Computed properties of GaGeSbSe4 (R3m)

GaGeSbSe4 was modelled from ScGeSbSe4 (R3m; itself made from GeSb2Te4 by substitution) by replacing Sc by Ga.

Method
r2SCAN+rVV10: meta-GGA DFT (our DFT code), gave the structure
HSE06: hybrid DFT (our DFT code), at the r2SCAN+rVV10 geometry
rVV10: plane-wave DFT (our DFT code), relaxed for itself

Computing times, on virtual CPUs of a shared Intel Xeon server
Method | k-points | One run
r2SCAN+rVV10 (our DFT code) | 10×10×10 | 3.1 min on 2 CPUs
rVV10 (our DFT code) | 10×10×10 | 3.8 min on 1 CPU
HLE17 (VASP) | 10×10×10 | not given
r2SCAN (our DFT code) | 10×10×10 | 3.8 min on 1 CPU
HSE06 (our DFT code) | 10×10×10 | 2.7 min on 16 CPUs
One run is the wall time to compute the 7-atom cell from scratch, at fixed geometry with those k-points, plus any analysis of its bands, orbitals and charges, which differs between methods.

HSE06 tends to make a metal's bands too wide and its moments too large, so a GGA is often nearer to measurement. The density of states is a broadened average over interpolated bands, and can be 20% or more from the value at the Fermi level itself.

Structure
Trigonal, R3m (No. 160, hexagonal axes), with a = 3.859 Å, c = 39.342 Å
Ga 3a (0, 0, 0.0020)
Ge 3a (0, 0, 0.4287)
Se 3a (0, 0, 0.1292), 3a (0, 0, 0.8695), 3a (0, 0, 0.2940), 3a (0, 0, 0.7000)
Sb 3a (0, 0, 0.5767)

Properties
Property | Method and value
Formation energy (eV/atom) | r2SCAN+rVV10 gives −0.320, rVV10 gives −0.293
Volume per atom (Å³) | r2SCAN+rVV10 gives 24.16, rVV10 gives 25.26
Density of states at E_F (states/eV per atom) | r2SCAN+rVV10 gives 0.14, HSE06 gives 0.06, rVV10 gives 0.19
Highest phonon at Γ (cm⁻¹) | r2SCAN+rVV10 gives 240, rVV10 gives 216

It has no band gap in r2SCAN+rVV10. It has none in HSE06 either.

Stability
At 0 K, r2SCAN+rVV10 finds no imaginary vibration at the zone centre.